Relaxed structures: CuRhF6

The amount of O in CuRhF6 was varied, by putting it in place of one F atom in cells of 48 and 16 atoms. In each cell the atoms and the lattice relaxed.

CuRhF6 (P-31c), spin-polarized, relaxed in r2SCAN+D3(BJ):
{"group": "P-31c", "cell": {"a": 4.77, "c": 8.998}, "sites": [["Cu", "2c", "1/3", "2/3", 0.25], ["F", "12i", 0.0053, 0.3354, 0.1246], ["Rh", "2b", 0, 0, 0]]}

CuRhF6 (P-31c), spin-polarized, relaxed in HSE06:
{"group": "P-31c", "cell": {"a": 4.824, "c": 8.947}, "sites": [["Cu", "2c", "1/3", "2/3", 0.25], ["F", "12i", 0.0169, 0.3403, 0.126], ["Rh", "2b", 0, 0, 0]]}

O substituting for F in CuRhF6 (P-31c), 2.78% O, spin-polarized, relaxed in r2SCAN:
48
Lattice="0.0113 8.3089 -0.0022 7.2059 4.1644 0.0134 2.3878 4.1603 -9.0081" pbc="T T T"
Rh 9.558 8.376 -8.95
F 3.968 6.951 -7.889
F 6.378 8.284 -7.878
O 8.835 9.63 -7.916
F 4.028 9.708 -7.879
F 6.375 11.108 -7.877
F 3.987 12.442 -7.891
F 8.785 12.42 -7.884
F 6.422 13.864 -7.879
F 8.775 15.267 -7.867
Cu 2.382 6.9 -6.794
Cu 7.184 6.928 -6.738
Cu 4.805 11.085 -6.749
F 3.161 5.548 -5.642
F 5.629 6.968 -5.611
F 3.25 8.291 -5.598
F 8.027 8.296 -5.631
F 5.581 9.725 -5.6
F 3.233 11.104 -5.624
F 8.037 11.111 -5.625
F 5.623 12.44 -5.615
F 7.979 13.864 -5.619
Rh 2.401 4.159 -4.505
Rh 4.817 8.336 -4.483
Rh 7.212 12.473 -4.496
F 1.631 2.768 -3.382
F 3.989 4.196 -3.383
F 1.585 5.524 -3.389
F 6.378 5.528 -3.377
F 4.047 6.936 -3.375
F 1.594 8.344 -3.39
F 6.42 8.357 -3.362
F 3.992 9.69 -3.358
F 6.443 11.08 -3.377
Cu 4.797 5.548 -2.251
Cu 2.412 9.698 -2.254
Cu 7.217 9.714 -2.235
F 0.805 1.359 -1.135
F 3.171 2.768 -1.118
F 0.82 4.192 -1.12
F 5.61 4.194 -1.113
F 3.225 5.529 -1.113
F 0.738 6.931 -1.125
F 5.571 6.917 -1.104
F 3.211 8.347 -1.114
F 5.628 9.676 -1.11
Rh 2.406 4.16 0.002
Rh 4.801 8.317 0.006

O substituting for F in CuRhF6 (P-31c), 2.78% O, spin-polarized, relaxed in PBEsol:
48
Lattice="0.0032 8.3588 -0.0209 7.2502 4.1823 -0.0126 2.4206 4.2031 -9.0778" pbc="T T T"
Rh 9.639 8.449 -9.038
F 4.049 7.031 -7.993
F 6.412 8.364 -7.981
O 8.948 9.713 -7.98
F 4.069 9.758 -7.982
F 6.448 11.212 -7.989
F 4.012 12.536 -7.99
F 8.825 12.527 -7.996
F 6.476 13.94 -7.995
F 8.856 15.405 -7.969
Cu 2.406 6.922 -6.877
Cu 7.244 6.983 -6.817
Cu 4.84 11.161 -6.831
F 5.663 7.023 -5.655
F 3.281 8.307 -5.676
F 8.103 8.354 -5.67
F 5.598 9.755 -5.658
F 3.239 11.192 -5.663
F 8.065 11.198 -5.673
F 5.68 12.525 -5.673
F 8.021 13.923 -5.679
F 3.19 5.558 -5.649
Rh 4.839 8.375 -4.554
Rh 7.258 12.549 -4.569
Rh 2.423 4.187 -4.541
F 1.586 8.393 -3.456
F 6.49 11.174 -3.463
F 1.651 2.815 -3.432
F 3.998 4.211 -3.433
F 1.614 5.539 -3.437
F 6.443 5.542 -3.445
F 4.082 6.997 -3.441
F 6.422 8.409 -3.446
F 4.02 9.72 -3.446
Cu 4.832 5.584 -2.284
Cu 2.421 9.76 -2.291
Cu 7.254 9.773 -2.285
F 0.798 1.351 -1.136
F 3.192 2.814 -1.124
F 0.847 4.214 -1.124
F 5.662 4.231 -1.114
F 3.225 5.549 -1.118
F 0.718 7.005 -1.131
F 5.604 6.986 -1.12
F 3.257 8.388 -1.132
F 5.638 9.715 -1.127
Rh 2.422 4.189 -0.018
Rh 4.829 8.365 -0.022

O substituting for F in CuRhF6 (P-31c), 2.78% O, spin-polarized, relaxed in r2SCAN+D3(BJ):
48
Lattice="0.0104 8.2719 -0.0039 7.1747 4.145 0.0091 2.3814 4.1433 -8.9933" pbc="T T T"
Rh 9.521 8.34 -8.938
F 3.961 6.91 -7.876
F 6.359 8.255 -7.863
O 8.794 9.593 -7.904
F 4.003 9.666 -7.865
F 6.355 11.055 -7.871
F 3.979 12.394 -7.876
F 8.755 12.377 -7.878
F 6.388 13.806 -7.872
F 8.745 15.193 -7.858
Cu 2.381 6.867 -6.782
Cu 7.155 6.897 -6.73
Cu 4.784 11.034 -6.74
F 3.16 5.522 -5.628
F 5.6 6.928 -5.608
F 3.228 8.261 -5.596
F 7.988 8.264 -5.625
F 5.567 9.683 -5.599
F 3.215 11.046 -5.614
F 7.999 11.054 -5.626
F 5.594 12.392 -5.615
F 7.956 13.804 -5.619
Rh 2.391 4.14 -4.494
Rh 4.797 8.298 -4.48
Rh 7.184 12.417 -4.497
F 1.614 2.754 -3.372
F 3.978 4.17 -3.372
F 1.582 5.508 -3.378
F 6.358 5.511 -3.376
F 4.022 6.904 -3.372
F 1.595 8.3 -3.386
F 6.398 8.312 -3.361
F 3.98 9.655 -3.357
F 6.409 11.032 -3.377
Cu 2.402 9.656 -2.253
Cu 4.777 5.526 -2.249
Cu 7.185 9.669 -2.236
F 0.799 1.36 -1.133
F 3.168 2.755 -1.118
F 0.81 4.165 -1.119
F 5.581 4.171 -1.115
F 3.206 5.512 -1.112
F 0.743 6.9 -1.125
F 5.557 6.887 -1.112
F 3.191 8.302 -1.121
F 5.599 9.643 -1.118
Rh 2.395 4.141 0.002
Rh 4.78 8.281 -0.002

O substituting for F in CuRhF6 (P-31c), 8.33% O, spin-polarized, relaxed in r2SCAN (doubtful):
16
Lattice="4.8513 -0.0153 -0.0283 -2.4403 4.1733 -0.0983 -0.0514 -0.2429 9.1493" pbc="T T T"
Rh 4.744 0.148 0.029
F 1.551 2.857 1.018
F 1.498 0.006 1.076
O -0.794 1.395 1.098
Cu 0.053 2.677 2.197
F 0.848 3.959 3.332
F -1.551 2.653 3.354
F 0.78 1.129 3.452
Rh -2.39 3.976 4.49
F -0.767 1.151 5.639
F 1.692 2.573 5.578
F 1.641 -0.157 5.734
Cu 2.381 1.242 6.805
F 3.005 2.631 7.934
F 3.137 -0.111 7.989
F 0.665 1.156 8.007

O substituting for F in CuRhF6 (P-31c), 8.33% O, spin-polarized, relaxed in PBEsol:
16
Lattice="4.8471 -0.0036 -0.0466 -2.4276 4.1637 -0.0733 -0.0867 -0.2098 9.0832" pbc="T T T"
Rh -0.018 0.16 0.061
F 1.643 2.877 1
F 1.583 0.002 1.099
O -0.756 1.398 1.087
Cu 0.065 2.596 2.157
F 3.185 2.666 3.319
F 0.776 3.942 3.32
F 0.703 1.174 3.428
Rh 2.369 3.981 4.435
F 3.98 1.192 5.568
F 1.598 2.621 5.56
F -0.894 4.022 5.579
Cu 2.365 1.26 6.756
F 3.181 -0.087 7.932
F 0.715 1.204 7.937
F 3.058 2.694 7.879

O substituting for F in CuRhF6 (P-31c), 8.33% O, spin-polarized, relaxed in r2SCAN+D3(BJ) (doubtful):
16
Lattice="4.8197 -0.0159 -0.021 -2.4252 4.1482 -0.0985 -0.0373 -0.2345 9.1175" pbc="T T T"
Rh 4.721 0.145 0.034
F 1.556 2.828 1.022
F 1.505 0.016 1.075
O -0.797 1.388 1.093
Cu 0.051 2.661 2.194
F -1.549 2.627 3.343
F 0.837 3.95 3.323
F 0.791 1.128 3.438
Rh -2.377 3.956 4.477
F -0.76 1.168 5.624
F 1.664 2.561 5.575
F -0.788 3.983 5.62
Cu 2.38 1.234 6.784
F 3.02 2.618 7.908
F 3.128 -0.119 7.964
F 0.675 1.17 7.972
